Pt3Rh3Mg4In2 (P4/mmm)

This crystal was modelled from Rh3Zn2In (P4/mmm) by replacing Zn by Mg, then making a 1 + 1 superlattice of Rh and Pt (110) planes.

r2SCAN: meta-GGA DFT (our DFT code), gave the structure
HSE06: hybrid DFT (our DFT code), relaxed for itself
PBEsol: plane-wave DFT (our DFT code), relaxed for itself
PET-OMat-S: machine-learned potential, relaxed for itself

Computing times, on virtual CPUs of a shared Intel Xeon server
Method | k-points | One run
r2SCAN (our DFT code) | 7×7×4 | 3.1 min on 1 CPU
r2SCAN (VASP) | 7×7×4 | not given
PBEsol (our DFT code) | 7×7×4 | 1.8 min on 1 CPU
rMS-RPBEl (VASP) | 7×7×4 | not given
r2SCAN+D3(BJ)-ATM (our DFT code) | 7×7×4 | 3 min on 1 CPU
HSE12 (our DFT code) | 7×7×4 | 2.4 min on 8 CPUs
HSE06 (our DFT code) | 7×7×4 | 2.1 min on 8 CPUs
PET-OMat-S | n/a | 2.2 s on 1 CPU
One run is the wall time to compute the 12-atom cell from scratch, at fixed geometry with those k-points, plus any analysis of its bands, orbitals and charges, which differs between methods.

HSE06 tends to make a metal's bands too wide and its moments too large, so a GGA is often nearer to measurement. The density of states is a broadened average over interpolated bands, and can be 20% or more from the value at the Fermi level itself.

Formation energy (eV/atom): r2SCAN gives −0.679, HSE06 gives −0.797, PBEsol gives −0.590, PET-OMat-S gives −0.608
Volume per atom (Å³): r2SCAN gives 15.71, HSE06 gives 15.66, PBEsol gives 15.56, PET-OMat-S gives 16.20
Bulk modulus (GPa): PBEsol gives 142, PET-OMat-S gives 124
Density of states within 0.4 eV of E_F (states/eV per atom): r2SCAN gives 0.25, HSE06 gives 0.19, PBEsol gives 0.27
Shear modulus (GPa): PBEsol gives 61, PET-OMat-S gives 52
Debye temperature from elasticity (K): PBEsol gives 316, PET-OMat-S gives 295

It has no band gap in r2SCAN. It has none in HSE12 or HSE06 either. With 10×10×5 k-points in place of 7×7×4, r2SCAN gives a density of states within 0.4 eV of E_F of 0.27 states/eV per atom.

At 0 K, PBEsol finds no imaginary vibration at the zone centre.

data_Pt3Rh3Mg4In2
_symmetry_space_group_name_H-M 'P4/mmm'
_symmetry_Int_Tables_number 123
_cell_length_a 4.394
_cell_length_b 4.394
_cell_length_c 9.766
_cell_angle_alpha 90
_cell_angle_beta 90
_cell_angle_gamma 90
loop_
_atom_site_label
_atom_site_fract_x
_atom_site_fract_y
_atom_site_fract_z
Mg1 0 0.5 0.1593
Pt1 0 0 0
Rh1 0.5 0.5 0
Pt2 0 0 0.3217
Rh2 0.5 0.5 0.331
In1 0 0.5 0.5